Relaxed structures: Au2P3

A uniaxial stress strained Au2P3 along [001]. Positive strain is tensile. The atoms and the rest of the lattice relaxed, so that the only stress is the imposed one.

Au2P3 (C2/m), relaxed in r2SCAN (VASP):
{"group": "C2/m", "cell": {"a": 5.887, "b": 14.436, "c": 4.73, "beta": 107.61}, "sites": [["Au", "4f", 0.25, 0.25, 0.5], ["Au", "4g", 0, 0.1097, 0], ["P", "4i", 0.1812, 0.5, 0.4662], ["P", "8j", 0.1709, 0.3781, 0.1787]]}

Au2P3 (C2/m), +1.5% uniaxial strain along [001], relaxed in r2SCAN (VASP):
{"group": "C2/m", "cell": {"a": 5.865, "b": 14.358, "c": 4.801, "beta": 107.72}, "sites": [["Au", "4f", 0.25, 0.25, 0.5], ["Au", "4g", 0, 0.1097, 0], ["P", "4i", 0.1813, 0.5, 0.4634], ["P", "8j", 0.1711, 0.3778, 0.1783]]}

Au2P3 (C2/m), +1.5% uniaxial strain along [001], relaxed in PBEsol (VASP):
{"group": "C2/m", "cell": {"a": 5.804, "b": 14.38, "c": 4.738, "beta": 109.44}, "sites": [["Au", "4f", 0.25, 0.25, 0.5], ["Au", "4g", 0, 0.108, 0], ["P", "4i", 0.1903, 0.5, 0.4828], ["P", "8j", 0.1755, 0.3789, 0.184]]}

Au2P3 (C2/m), +3% uniaxial strain along [001], relaxed in r2SCAN (VASP):
{"group": "C2/m", "cell": {"a": 5.843, "b": 14.28, "c": 4.872, "beta": 107.83}, "sites": [["Au", "4f", 0.25, 0.25, 0.5], ["Au", "4g", 0, 0.1097, 0], ["P", "4i", 0.1814, 0.5, 0.4605], ["P", "8j", 0.1712, 0.3774, 0.1779]]}

Au2P3 (C2/m), +3% uniaxial strain along [001], relaxed in PBEsol (VASP):
{"group": "C2/m", "cell": {"a": 5.782, "b": 14.301, "c": 4.808, "beta": 109.55}, "sites": [["Au", "4f", 0.25, 0.25, 0.5], ["Au", "4g", 0, 0.108, 0], ["P", "4i", 0.1906, 0.5, 0.4798], ["P", "8j", 0.1757, 0.3785, 0.1835]]}

Au2P3 (C2/m), +4.5% uniaxial strain along [001], relaxed in r2SCAN (VASP):
{"group": "C2/m", "cell": {"a": 5.821, "b": 14.204, "c": 4.944, "beta": 107.94}, "sites": [["Au", "4f", 0.25, 0.25, 0.5], ["Au", "4g", 0, 0.1098, 0], ["P", "4i", 0.1815, 0.5, 0.4577], ["P", "8j", 0.1713, 0.377, 0.1776]]}

Au2P3 (C2/m), +4.5% uniaxial strain along [001], relaxed in PBEsol (VASP):
{"group": "C2/m", "cell": {"a": 5.76, "b": 14.219, "c": 4.878, "beta": 109.62}, "sites": [["Au", "4f", 0.25, 0.25, 0.5], ["Au", "4g", 0, 0.1081, 0], ["P", "4i", 0.1907, 0.5, 0.4766], ["P", "8j", 0.1758, 0.3781, 0.1828]]}

Au2P3 (C2/m), +4.5% uniaxial strain along [001], other dimensions held, relaxed in r2SCAN (VASP):
{"group": "C2/m", "cell": {"a": 5.915, "b": 14.436, "c": 4.943, "beta": 108.42}, "sites": [["Au", "4f", 0.25, 0.25, 0.5], ["Au", "4g", 0, 0.11, 0], ["P", "4i", 0.1806, 0.5, 0.4575], ["P", "8j", 0.1726, 0.3772, 0.1781]]}

Au2P3 (C2/m), +4.5% uniaxial strain along [001], other dimensions held, relaxed in PBEsol (VASP):
{"group": "C2/m", "cell": {"a": 5.856, "b": 14.459, "c": 4.878, "beta": 110.11}, "sites": [["Au", "4f", 0.25, 0.25, 0.5], ["Au", "4g", 0, 0.1081, 0], ["P", "4i", 0.1893, 0.5, 0.4757], ["P", "8j", 0.1773, 0.3781, 0.1832]]}
